Relaxed structures: BaZrPd2Sb2

Films of BaZrPd2Sb2 were cut with (10-10) or (11-20) faces. Each has the bulk's composition, and bare surfaces. Indices refer to the conventional cell of the ordered crystal (P-3m1). The in-plane lattice was held at the bulk's, and all atoms relaxed.

BaZrPd2Sb2 (P-3m1), relaxed in LDA (SIESTA):
{"group": "P-3m1", "cell": {"a": 4.535, "c": 7.96}, "sites": [["Ba", "1a", 0, 0, 0], ["Pd", "2d", "1/3", "2/3", 0.363], ["Sb", "2d", "1/3", "2/3", 0.7245], ["Zr", "1b", 0, 0, 0.5]]}

The (10-10) surface of BaZrPd2Sb2 (P-3m1), 11.8 Å film, relaxed in r2SCAN (our DFT code):
18
Lattice="4.5821 0 0 0 8.2322 0 0 0 23.5106" pbc="T T F"
Sb 0 5.85 6.437
Pd 0 3.226 6.784
Ba 2.291 0.066 7.516
Zr 2.291 4.398 7.881
Sb 0 2.139 9.126
Pd 0 5.875 9.153
Pd 2.291 2.99 10.332
Sb 2.291 5.831 10.508
Ba 0 0 11.755
Zr 0 4.116 11.755
Sb 2.291 2.401 13.002
Pd 2.291 5.242 13.179
Pd 0 2.357 14.358
Sb 0 6.093 14.384
Zr 2.291 3.834 15.63
Ba 2.291 8.166 15.995
Pd 0 5.006 16.726
Sb 0 2.382 17.074

The (10-10) surface of BaZrPd2Sb2 (P-3m1), 11.8 Å film, relaxed in PBEsol (our DFT code):
18
Lattice="4.5512 0 0 0 8.0327 0 0 0 23.5106" pbc="T T F"
Sb 0 5.701 6.451
Pd 0 3.097 6.786
Ba 2.276 0.048 7.578
Zr 2.276 4.235 7.876
Sb 0 2.094 9.155
Pd 0 5.644 9.152
Pd 2.276 2.89 10.361
Sb 2.276 5.707 10.5
Ba 0 0 11.755
Zr 0 4.016 11.755
Sb 2.276 2.326 13.01
Pd 2.276 5.143 13.15
Pd 0 2.389 14.359
Sb 0 5.939 14.355
Zr 2.276 3.798 15.635
Ba 2.276 7.984 15.933
Pd 0 4.936 16.724
Sb 0 2.331 17.059

The (10-10) surface of BaZrPd2Sb2 (P-3m1), 11.8 Å film, relaxed in LDA (SIESTA):
18
Lattice="4.5348 0 0 0 7.96 0 0 0 23.5106" pbc="T T F"
Sb 0 5.542 6.491
Pd 0 2.868 6.685
Ba 2.267 7.881 7.641
Zr 2.267 4.033 7.751
Sb 0 2.084 9.141
Pd 0 5.002 9.206
Pd 2.267 2.933 10.36
Sb 2.267 5.766 10.481
Ba 0 0 11.755
Zr 0 3.98 11.755
Sb 2.267 2.194 13.03
Pd 2.267 5.027 13.15
Pd 0 2.958 14.304
Sb 0 5.876 14.37
Zr 2.267 3.927 15.759
Ba 2.267 0.079 15.869
Pd 0 5.092 16.825
Sb 0 2.418 17.02

The (11-20) surface of BaZrPd2Sb2 (P-3m1), 9.1 Å film, relaxed in LDA (SIESTA):
24
Lattice="7.96 0 0 0 7.8545 0 0 0 19.8268" pbc="T T F"
Sb 2.424 1.544 6.245
Sb 5.536 6.31 6.245
Ba 0 3.927 6.327
Pd 4.995 1.077 6.889
Pd 2.965 6.778 6.889
Zr 3.98 3.927 7.11
Ba 0 0 8.412
Pd 2.399 2.496 8.816
Sb 6.002 2.688 8.765
Sb 1.958 5.166 8.765
Pd 5.561 5.358 8.816
Zr 3.98 0 9.025
Zr 3.98 3.927 10.801
Pd 5.561 1.431 11.011
Pd 2.399 6.423 11.011
Sb 1.958 1.239 11.061
Sb 6.002 6.615 11.061
Ba 0 3.927 11.415
Zr 3.98 0 12.717
Pd 2.965 2.851 12.937
Pd 4.995 5.004 12.937
Ba 0 0 13.5
Sb 5.536 2.383 13.581
Sb 2.424 5.471 13.581
